Relaxed structures: Ti5Mn4Fe

Films of Ti5Mn4Fe with (101) faces were cut to different thicknesses. Each has the bulk's composition, and bare surfaces. Indices refer to the conventional cell of the ordered crystal (P4/mmm). On the cubic axes of the simpler crystal in which Mn and Fe aren't told apart, (101) is of the type {510}. The in-plane lattice was held at the bulk's, and all atoms relaxed.

The (101) surface of Ti5Mn4Fe (P4/mmm), 5.8 Å film, spin-polarized, relaxed in r2SCAN (doubtful):
20
Lattice="15.3319 0 0 0 3.0094 0 0 0 18.177" pbc="T T F"
Mn 1.358 1.505 6.187
Ti 8.772 0 6.59
Mn 4.311 1.505 6.702
Ti 11.773 0 7.234
Fe 7.109 1.505 7.638
Ti 14.778 0 7.662
Ti 2.436 0 8.125
Mn 10.001 1.505 8.22
Ti 5.324 0 8.715
Mn 12.954 1.505 8.848
Mn 0.615 1.505 9.329
Ti 8.245 0 9.462
Mn 3.568 1.505 9.957
Ti 11.134 0 10.052
Ti 14.123 0 10.515
Fe 6.46 1.505 10.539
Ti 1.796 0 10.943
Mn 9.258 1.505 11.475
Ti 4.797 0 11.587
Mn 12.211 1.505 11.989

The (101) surface of Ti5Mn4Fe (P4/mmm), 5.8 Å film, spin-polarized, relaxed in PBEsol (doubtful):
20
Lattice="14.9787 0 0 0 2.9323 0 0 0 18.177" pbc="T T F"
Mn 1.313 1.466 6.435
Ti 8.413 0 6.646
Mn 4.174 1.466 6.805
Ti 11.436 0 7.241
Ti 14.434 0 7.684
Fe 6.989 1.466 7.708
Ti 2.386 0 8.188
Mn 9.752 1.466 8.213
Ti 5.228 0 8.718
Mn 12.651 1.466 8.827
Mn 0.606 1.466 9.35
Ti 8.028 0 9.459
Ti 10.87 0 9.989
Mn 3.505 1.466 9.964
Ti 13.802 0 10.493
Fe 6.268 1.466 10.469
Ti 1.821 0 10.936
Mn 9.082 1.466 11.372
Ti 4.844 0 11.531
Mn 11.944 1.466 11.741

The (101) surface of Ti5Mn4Fe (P4/mmm), 8.6 Å film, spin-polarized, relaxed in r2SCAN (doubtful):
30
Lattice="15.3319 0 0 0 3.0094 0 0 0 21.0525" pbc="T T F"
Mn 1.494 1.505 6.183
Ti 8.887 0 6.567
Mn 4.42 1.505 6.728
Ti 11.915 0 7.145
Ti 14.856 0 7.644
Fe 7.196 1.505 7.605
Ti 2.535 0 8.136
Mn 10.063 1.505 8.188
Ti 5.423 0 8.745
Mn 12.994 1.505 8.757
Mn 0.616 1.505 9.272
Ti 8.301 0 9.46
Mn 3.571 1.505 9.87
Ti 11.229 0 10.03
Ti 14.157 0 10.526
Fe 6.491 1.505 10.526
Ti 1.753 0 11.023
Mn 9.411 1.505 11.182
Ti 4.681 0 11.592
Mn 12.366 1.505 11.78
Ti 7.559 0 12.307
Mn 15.319 1.505 12.296
Ti 10.446 0 12.917
Mn 2.918 1.505 12.865
Ti 13.457 0 13.409
Fe 5.786 1.505 13.448
Ti 1.066 0 13.907
Mn 8.562 1.505 14.325
Ti 4.094 0 14.486
Mn 11.487 1.505 14.87

The (101) surface of Ti5Mn4Fe (P4/mmm), 8.6 Å film, spin-polarized, relaxed in PBEsol:
30
Lattice="14.9787 0 0 0 2.9323 0 0 0 21.0525" pbc="T T F"
Mn 1.379 1.466 6.446
Ti 8.393 0 6.641
Mn 4.248 1.466 6.9
Ti 11.429 0 7.238
Ti 14.427 0 7.678
Fe 6.986 1.466 7.698
Ti 2.414 0 8.197
Mn 9.768 1.466 8.216
Ti 5.29 0 8.785
Mn 12.64 1.466 8.777
Mn 0.564 1.466 9.255
Ti 8.11 0 9.46
Mn 3.501 1.466 9.856
Ti 10.952 0 10.033
Ti 13.831 0 10.526
Fe 6.341 1.466 10.526
Ti 1.731 0 11.019
Mn 9.182 1.466 11.196
Ti 4.573 0 11.592
Mn 12.119 1.466 11.797
Ti 7.392 0 12.268
Mn 0.043 1.466 12.276
Mn 2.914 1.466 12.837
Ti 10.269 0 12.855
Ti 13.234 0 13.375
Fe 5.697 1.466 13.354
Ti 1.253 0 13.815
Mn 8.434 1.466 14.152
Ti 4.289 0 14.411
Mn 11.303 1.466 14.607

The (101) surface of Ti5Mn4Fe (P4/mmm), 11.5 Å film, spin-polarized, relaxed in r2SCAN (doubtful):
40
Lattice="15.3319 0 0 0 3.0094 0 0 0 23.9281" pbc="T T F"
Mn 1.429 1.505 6.086
Ti 8.769 0 6.477
Mn 4.397 1.505 6.659
Ti 11.777 0 7.01
Ti 14.733 0 7.416
Fe 7.114 1.505 7.553
Ti 2.496 0 8.026
Mn 9.993 1.505 8.099
Mn 12.968 1.505 8.611
Ti 5.372 0 8.722
Mn 0.615 1.505 9.179
Ti 8.259 0 9.371
Ti 11.207 0 9.853
Mn 3.565 1.505 9.856
Ti 14.135 0 10.366
Fe 6.514 1.505 10.498
Ti 1.819 0 10.983
Mn 9.473 1.505 11.128
Ti 4.761 0 11.626
Mn 12.395 1.505 11.711
Mn -0.001 1.505 12.218
Ti 7.633 0 12.302
Mn 2.921 1.505 12.8
Ti 10.575 0 12.945
Fe 5.88 1.505 13.43
Ti 13.591 0 13.562
Ti 1.187 0 14.075
Mn 8.829 1.505 14.072
Ti 4.135 0 14.557
Mn 11.779 1.505 14.749
Ti 7.022 0 15.206
Mn 14.758 1.505 15.317
Mn 2.401 1.505 15.829
Ti 9.898 0 15.902
Fe 5.28 1.505 16.375
Ti 12.993 0 16.512
Ti 0.617 0 16.918
Mn 7.997 1.505 17.269
Ti 3.625 0 17.451
Mn 10.965 1.505 17.842

The (101) surface of Ti5Mn4Fe (P4/mmm), 11.5 Å film, spin-polarized, relaxed in PBEsol:
40
Lattice="14.9787 0 0 0 2.9323 0 0 0 23.9281" pbc="T T F"
Mn 1.403 1.466 6.457
Ti 8.375 0 6.645
Mn 4.271 1.466 6.945
Ti 11.424 0 7.201
Ti 14.433 0 7.657
Fe 6.974 1.466 7.726
Ti 2.423 0 8.215
Mn 9.757 1.466 8.193
Mn 12.64 1.466 8.727
Ti 5.298 0 8.836
Mn 0.572 1.466 9.24
Ti 8.117 0 9.467
Mn 3.519 1.466 9.876
Ti 10.954 0 10.003
Ti 13.822 0 10.504
Fe 6.36 1.466 10.561
Ti 1.733 0 11.042
Mn 9.238 1.466 11.168
Ti 4.606 0 11.638
Mn 12.116 1.466 11.721
Mn 14.971 1.466 12.207
Ti 7.503 0 12.29
Mn 2.87 1.466 12.76
Ti 10.376 0 12.887
Ti 13.265 0 13.425
Fe 5.748 1.466 13.367
Ti 1.154 0 13.925
Mn 8.589 1.466 14.052
Ti 3.991 0 14.461
Mn 11.536 1.466 14.688
Ti 6.81 0 15.092
Mn 14.447 1.466 15.201
Ti 9.686 0 15.713
Mn 2.351 1.466 15.735
Fe 5.134 1.466 16.202
Ti 12.654 0 16.271
Ti 0.685 0 16.727
Mn 7.837 1.466 16.984
Ti 3.734 0 17.283
Mn 10.705 1.466 17.471
